Relaxed structures: Li2S

In Li2S at 4 GPa, every Li atom was replaced by Na or Ag. Each began in the structure of Li2S, and the atoms and the lattice relaxed at 4 GPa within its symmetry.

Li2S (Fm-3m), at 4 GPa, relaxed in PBEsol (GPAW) (doubtful):
{"group": "Fm-3m", "cell": {"a": 5.544}, "sites": [["Li", "8c", 0.25, 0.25, 0.25], ["S", "4a", 0, 0, 0]]}

Ag2S (Fm-3m), at 4 GPa, relaxed in PBEsol (GPAW):
{"group": "Fm-3m", "cell": {"a": 6.006}, "sites": [["Ag", "8c", 0.25, 0.25, 0.25], ["S", "4a", 0, 0, 0]]}
